Zn3Tl3Al2GaO12 (Cm)

This crystal was derived from ZnTlGaO4 (R3m; itself made from InGaZnO4 by substitution) by replacing 66.7% of the Ga by Al in an ordered pattern.

We optimised the atoms and lattice with plane-wave PBE in Quantum ESPRESSO, keeping the symmetry. We then ran the hybrid HSE06@PBE (GPAW) and RPBE+U (VASP; U = 5 eV on Zn d) on the result.

Computing times, on virtual CPUs of a shared server
Method | k-points | One run
PBE (Quantum ESPRESSO) | 4×4×2 | 3.2 min on 8 CPUs
RPBE+U (VASP) | 4×4×2 | not given
HSE06@PBE (GPAW) | 2×2×1 | not given
One run is the wall time to compute the 21-atom cell from scratch, at fixed geometry with those k-points, plus any analysis of its bands, orbitals and charges, which differs between methods.

Spin-orbit coupling is left out of the properties listed below, though the crystal holds Tl.

Band gap (eV): PBE gives 0.68, HSE06@PBE gives 2.20, RPBE+U gives 0.91
Formation energy (eV/atom): PBE gives −1.517
Volume per atom (Å³): PBE gives 12.39
Harmonic-mean electron mass (m_e): PBE gives 0.177, RPBE+U gives 0.198

In PBE the gap is direct in this ordered cell; the valence edge is mainly O p.

At 0 K, the machine-learned potential MACE-MPA-0+D3(BJ) finds no imaginary vibration at the zone centre.

data_Zn3Tl3Al2GaO12
_symmetry_space_group_name_H-M 'Cm'
_symmetry_Int_Tables_number 8
_cell_length_a 5.861
_cell_length_b 10.151
_cell_length_c 8.964
_cell_angle_alpha 90
_cell_angle_beta 102.59
_cell_angle_gamma 90
loop_
_atom_site_label
_atom_site_fract_x
_atom_site_fract_y
_atom_site_fract_z
O1 0.7064 0 0.1242
O2 0.2089 0.1661 0.1242
O3 0.284 0.3335 0.8514
O4 0.2844 0 0.854
O5 0.8621 0 0.6315
O6 0.3848 0.1741 0.6317
O7 0.1388 0.3332 0.4161
O8 0.1374 0 0.4128
Zn1 0.7803 0 0.3528
Zn2 0.2862 0.1684 0.3527
Al1 0.2115 0.3333 0.6344
Ga1 0.2114 0 0.6345
Tl1 0.9948 0 0.9902
Tl2 0.4975 0.1676 0.9894